Computed properties of BaSrAl4O8 (P1)

BaSrAl4O8 was built from SrAl2O4 (C2) by replacing 50% of the Sr by Ba in an ordered pattern.

Method
PBEsol: plane-wave DFT (VASP), gave the structure
HSE06: hybrid DFT (Quantum ESPRESSO), at the PBEsol geometry
SevenNet-0+D3(BJ): machine-learned potential, relaxed for itself

Computing times, on virtual CPUs of a shared Intel Xeon server
Method | k-points | One run
PBEsol (VASP) | 6×6×3 | not given
r2SCAN (VASP) | 6×6×3 | not given
HSE06 (Quantum ESPRESSO) | 4×4×2 | 18 min on 16 CPUs
r2SCANh (VASP) | 3×3×2 | not given
HSE06+BSE (VASP) | 5×5×3 | not given
SevenNet-0+D3(BJ) | n/a | under 1 s on 1 CPU
One run is the wall time to compute the 14-atom cell from scratch, at fixed geometry with those k-points, plus any analysis of its bands, orbitals and charges, which differs between methods. Semilocal runs correct the energies, forces and stresses of r2SCANh (VASP) for a coarse k-mesh, and a single run's time leaves them out. The time of a method with +BSE in its name includes its semilocal bands and screening, but not the run whose gap it borrows.

A machine-learned potential finds that this structure, once disturbed, distorts and gains at least 8 meV per atom.

Structure
The crystal is triclinic (P1). Its primitive cell in extended XYZ format, in Å:
14
Lattice="4.495 -2.5429 0.016 4.5229 2.5921 0.0403 -0.48 0.0375 8.6349" pbc="T T T"
O 3.945 0.918 8.53
O 4.296 -0.926 4.459
O 5.735 0.633 6.467
O 2.983 0.455 2.215
O 5.536 -1.521 8.446
O 2.825 -1.58 0.242
O 6.05 1.355 3.813
O 2.638 1.382 4.862
Al 5.776 -0.031 4.844
Al 2.843 -0.069 3.901
Al 5.517 0.222 8.159
Al 2.933 0.16 0.475
Ba 4.432 -2.491 2.146
Sr 8.514 0.054 6.615

Properties
Property | Method and value
Band gap (eV) | PBEsol gives 4.17, HSE06 gives 5.86
Formation energy (eV/atom) | PBEsol gives −3.115, SevenNet-0+D3(BJ) gives −3.140
Volume per atom (Å³) | PBEsol gives 14.28, SevenNet-0+D3(BJ) gives 14.47
Bulk modulus (GPa) | PBEsol gives 81, SevenNet-0+D3(BJ) gives 77

In PBEsol the gap is indirect; the valence edge is mainly O p. Excitons were added by the Bethe-Salpeter equation (HSE06+BSE, in VASP), on PBEsol bands moved rigidly to the gap of HSE06. The equation's k-mesh and limited bands can put its refractive index 5% off, or 10% near the absorption edge. HSE06's gap is often 1 to 3 eV too narrow in a wide-gap crystal, and about 1 eV in a thin film, which puts the excitons too low by as much, and an index up to 15% too high. In HSE06+BSE, the mean refractive index at 589 nm is 1.78.

Stability
At 0 K, PBEsol finds no imaginary vibration at the zone centre, though SevenNet-0+D3(BJ) finds it unstable, with imaginary vibration in a supercell of 56 atoms (down to 35i cm⁻¹).